Triclinic C20H13Br2Sb from first principles

This crystal was built from C20H13Br2P (P-1) by replacing P by Sb.

Method
HSE06+D3: hybrid DFT (VASP), gave the structure
r2SCAN+D3(BJ): meta-GGA DFT (our DFT code), relaxed for itself

Computing times, on virtual CPUs of a shared AMD EPYC server
Method | k-points | One run
HSE06+D3 (VASP) | 2×2×2 | not given
r2SCAN+D3(BJ) (our DFT code) | 3×2×2 | 84 s on 2 CPUs
r2SCAN+D4 (VASP) | 3×2×2 | not given
TASK (VASP) | 3×2×2 | not given
CAM-B3LYP (our DFT code) | 2×1×1 | 72 s on 2 CPUs
One run is the wall time to compute the 72-atom cell from scratch, at fixed geometry with those k-points, plus any analysis of its bands, orbitals and charges, which differs between methods. Semilocal runs correct the energies, forces and stresses of HSE06+D3 (VASP) for a coarse k-mesh, and a single run's time leaves them out.

Spin-orbit coupling is left out of the properties listed below, though the crystal holds Sb. The formation energy's elemental references include the Br2 molecule and diamond-cubic C. HSE06+D3 (VASP): In tests on layered crystals, this functional mostly had a layer's own lattice within 1%, but put the layers 2 to 3% too far apart. The HSE06+D3 k-mesh is coarse, which can put its gap about 0.05 eV off.

Structure
The crystal is triclinic (P-1). Its primitive cell in POSCAR format:
C20H13Br2Sb
1.0
9.7165 0.0889 0.3903
-3.4609 9.5511 0.0722
-3.1967 -3.267 9.3688
H C Sb Br
26 40 2 4
Direct
0.7739 0.6659 0.5824
0.2261 0.3341 0.4176
0.7733 0.9259 0.9253
0.2267 0.0741 0.0747
0.9684 0.4021 0.835
0.0316 0.5979 0.165
0.754 0.1896 0.6483
0.246 0.8104 0.3517
0.9868 0.1389 0.1113
0.0132 0.8611 0.8887
0.0874 0.3766 0.0667
0.9126 0.6234 0.9333
0.5139 0.0796 0.8997
0.4861 0.9204 0.1003
0.9676 0.935 0.5956
0.0324 0.065 0.4044
0.7768 0.4508 0.656
0.2232 0.5492 0.344
0.424 0.4568 0.8271
0.576 0.5432 0.1729
0.1099 0.1767 0.775
0.8901 0.8233 0.225
0.3844 0.2477 0.9298
0.6156 0.7523 0.0702
0.6014 0.3455 0.7788
0.3986 0.6545 0.2212
0.5008 0.6276 0.7355
0.4992 0.3724 0.2645
0.6986 0.6227 0.6379
0.3014 0.3773 0.3621
0.6012 0.6871 0.6671
0.3988 0.3129 0.3329
0.4017 0.8184 0.713
0.5983 0.1816 0.287
0.8153 0.0299 0.9046
0.1847 0.9701 0.0954
0.1611 0.8728 0.648
0.8389 0.1272 0.352
0.925 0.2981 0.8552
0.075 0.7019 0.1448
0.4007 0.7036 0.7586
0.5993 0.2964 0.2414
0.8041 0.1778 0.7498
0.1959 0.8222 0.2502
0.9359 0.15 0.0098
0.0641 0.85 0.9902
0.9915 0.2839 0.9848
0.0085 0.7161 0.0152
0.3938 0.0479 0.8332
0.6062 0.9521 0.1668
0.0874 0.9674 0.6629
0.9126 0.0326 0.3371
0.749 0.043 0.7737
0.251 0.957 0.2263
0.6996 0.5002 0.6789
0.3004 0.4998 0.3211
0.5018 0.5042 0.7754
0.4982 0.4958 0.2246
0.1678 0.1032 0.7637
0.8322 0.8968 0.2363
0.321 0.1427 0.8494
0.679 0.8573 0.1506
0.3159 0.9104 0.7319
0.6841 0.0896 0.2681
0.6014 0.4414 0.7473
0.3986 0.5586 0.2527
0.5632 0.8636 0.6028
0.4368 0.1364 0.3972
0.2694 0.6344 0.8591
0.7306 0.3656 0.1409
0.0449 0.6887 0.5096
0.9551 0.3113 0.4904

Properties
Band gap (eV): HSE06+D3 gives 3.84, r2SCAN+D3(BJ) gives 3.08
Formation energy (eV/atom): r2SCAN+D3(BJ) gives 0.023
Volume per atom (Å³): HSE06+D3 gives 12.37, r2SCAN+D3(BJ) gives 11.81

In HSE06+D3 the conduction edge is mainly C p. CAM-B3LYP typically makes a semiconductor's gap 2.5 eV too wide. The hybrid CAM-B3LYP in our DFT code disagrees on the band gap, giving 6.56 eV.

Stability
At 0 K, rVV10 in our DFT code finds no imaginary vibration at the zone centre. In r2SCAN+D3(BJ) it is unstable against its elements.